Crystal record: Ba2AgCd4Al3 (P-4m2)

Ba2AgCd4Al3 was built from Ba2AgIn4Al3 (P-4m2) by replacing In by Cd.

r2SCAN: meta-GGA DFT (our DFT code), gave the structure
PBEsol: plane-wave DFT (our DFT code), relaxed for itself
PET-OMat-S: machine-learned potential, relaxed for itself
HSEsol: hybrid DFT (our DFT code), relaxed for itself

Computing times, on virtual CPUs of a shared AMD EPYC server
Method | k-points | One run
r2SCAN (our DFT code) | 6×6×3 | 77 s on 1 CPU
r2SCAN (VASP) | 6×6×3 | not given
PBEsol (our DFT code) | 6×6×3 | 45 s on 1 CPU
HSE06 (our DFT code) | 6×6×3 | 74 s on 6 CPUs
HSEsol (our DFT code) | 6×6×3 | 66 s on 6 CPUs
PET-OMat-S | n/a | under 1 s on 1 CPU
One run is the wall time to compute the 10-atom cell from scratch, at fixed geometry with those k-points, plus any analysis of its bands, orbitals and charges, which differs between methods.

HSEsol tends to make a metal's bands too wide and its moments too large, so a GGA is often nearer to measurement. HSEsol is HSE06's screened hybrid on PBEsol in place of PBE. The density of states is a broadened average over interpolated bands, and can be 20% or more from the value at the Fermi level itself.

The crystal is tetragonal (P-4m2). Its primitive cell in fractional coordinates:
a, b, c = 4.846, 4.846, 11.121 Å; α, β, γ = 90°, 90°, 90°
Al 0.5 0.5 0
Al 0 0.5 0.631
Al 0.5 0 0.369
Ag 0 0 0
Cd 0.5 0.5 0.5
Cd 0 0 0.5
Cd 0 0.5 0.8769
Cd 0.5 0 0.1231
Ba 0 0.5 0.2478
Ba 0.5 0 0.7522

Property | Method and value
Formation energy (eV/atom) | r2SCAN gives −0.240, PBEsol gives −0.210, PET-OMat-S gives −0.204
Volume per atom (Å³) | r2SCAN gives 26.12, PBEsol gives 25.10, PET-OMat-S gives 26.82, HSEsol gives 25.42
Density of states at E_F (states/eV per atom) | r2SCAN gives 0.45, PBEsol gives 0.52, HSEsol gives 0.39
Highest phonon at Γ (cm⁻¹) | PBEsol gives 250, PET-OMat-S gives 223

It has no band gap in r2SCAN. It has none in HSE06 or HSEsol either.

At 0 K, PBEsol finds a vibration that is very soft or unstable, though HSEsol finds no imaginary vibration at the zone centre.